Sc2LiAl2 (P4/mbm)

Sc2LiAl2 was derived from Sc2AgGa2 (P4/mbm) by replacing Ag by Li, then replacing Ga by Al.

The geometry is from r2SCAN (our DFT code, 500 eV cutoff) under symmetry constraints. Values from the hybrid HSE06 (our DFT code), PBEsol (our DFT code) and the machine-learned potential PET-OMAD-S follow a separate relaxation.

Computing times, on virtual CPUs of a shared AMD EPYC server
Method | k-points | One run
r2SCAN (our DFT code) | 4×4×7 | 24 s on 1 CPU
r2SCAN (GPAW) | 4×4×7 | not given
PBEsol (our DFT code) | 4×4×7 | 16 s on 1 CPU
r2SCAN+rVV10 (our DFT code) | 4×4×7 | 23 s on 4 CPUs
HSE06 (our DFT code) | 4×4×7 | 58 s on 2 CPUs
HSE12s (our DFT code) | 4×4×7 | 60 s on 2 CPUs
PET-OMAD-S | n/a | under 1 s on 1 CPU
One run is the wall time to compute the 10-atom cell from scratch, at fixed geometry with those k-points, plus any analysis of its bands, orbitals and charges, which differs between methods.

HSE06 tends to make a metal's bands too wide and its moments too large, so a GGA is often nearer to measurement. The density of states is a broadened average over interpolated bands, and can be 20% or more from the value at the Fermi level itself. The k-mesh alone can make changes of about 3% in the density of states, so its trend here is hardly resolved.

The crystal is tetragonal (P4/mbm). Its primitive cell in extended XYZ format, in Å:
10
Lattice="6.8799 0 0 0 6.8799 0 0 0 4.2799" pbc="T T T"
Sc 1.124 4.564 0
Sc 5.756 2.316 0
Sc 2.316 1.124 0
Sc 4.564 5.756 0
Al 2.503 5.943 2.14
Al 4.377 0.937 2.14
Al 0.937 2.503 2.14
Al 5.943 4.377 2.14
Li 0 0 2.14
Li 3.44 3.44 2.14

At 0 K, PBEsol finds no imaginary vibration at the zone centre.

Property | r2SCAN | HSE06 | PBEsol | PET-OMAD-S
Formation energy (eV/atom) | −0.266 | −0.285 | −0.236 | −0.223
Volume per atom (Å³) | 20.26 | 20.22 | 19.76 | 19.81
Bulk modulus (GPa) | n/a | n/a | 61 | 54
Density of states within 0.4 eV of E_F (states/eV per atom) | 0.70 | 0.56 | 0.76 | n/a
Shear modulus (GPa) | n/a | n/a | 34 | 22
Debye temperature from elasticity (K) | n/a | n/a | 445 | 365

It has no band gap in r2SCAN, and the states at the Fermi level are mainly Sc d. It has none in HSE06 or HSE12s either. GAM in the program VASP disagrees on the formation energy, giving −0.013 eV/atom.